Computed properties of Li4Cd2SnGeS8 (Pm)

This crystal was built from Li2CdSnS4 (Pmn21) by replacing 50% of the Sn by Ge in an ordered pattern.

Structure relaxed by PBEsol in our DFT code. Also run on that structure: the hybrid HSEsol (VASP). Relaxed separately: the machine-learned potential PET-OMAD-S.

Computing times, on virtual CPUs of a shared Intel Xeon (Granite Rapids) server
Method | k-points | One run
PBEsol (our DFT code) | 4×4×4 | 3.4 min on 1 CPU
r2SCAN (our DFT code) | 4×4×4 | 2.4 min on 1 CPU
HSEsol (VASP) | 2×2×2 | not given
PET-OMAD-S | n/a | under 1 s on 1 CPU
One run is the wall time to compute the 16-atom cell from scratch, at fixed geometry with those k-points, plus any analysis of its bands, orbitals and charges, which differs between methods.

The formation energy's elemental references include the S8 molecule.

The crystal is monoclinic, Pm (No. 6), with a = 6.425 Å, b = 7.826 Å, c = 6.880 Å, β = 90.3°. Its sites are Li 2c (0.193, 0.246, 0.672), 2c (0.695, 0.240, 0.331); S 1a (0.349, 0, 0.814), 1b (0.817, 1/2, 0.190), 1a (0.804, 0, 0.136), 1b (0.299, 1/2, 0.838), 2c (0.816, 0.229, 0.670), 2c (0.320, 0.255, 0.342); Cd 1a (0.198, 0, 0.148), 1b (0.693, 1/2, 0.843); Ge 1a (0.696, 0, 0.829); Sn 1b (0.190, 1/2, 0.171).

At 0 K, PBEsol finds no imaginary vibration at the zone centre.

Property | Method and value
Band gap (eV) | PBEsol gives 2.07, HSEsol gives 3.18
Formation energy (eV/atom) | PBEsol gives −0.875, PET-OMAD-S gives −0.869
Volume per atom (Å³) | PBEsol gives 21.62, PET-OMAD-S gives 21.61
Mean static permittivity | PBEsol gives 8.0
Bulk modulus (GPa) | PBEsol gives 40, PET-OMAD-S gives 39
Harmonic-mean electron mass (m_e) | PBEsol gives 0.263

In PBEsol the gap is direct; the valence edge is mainly S p.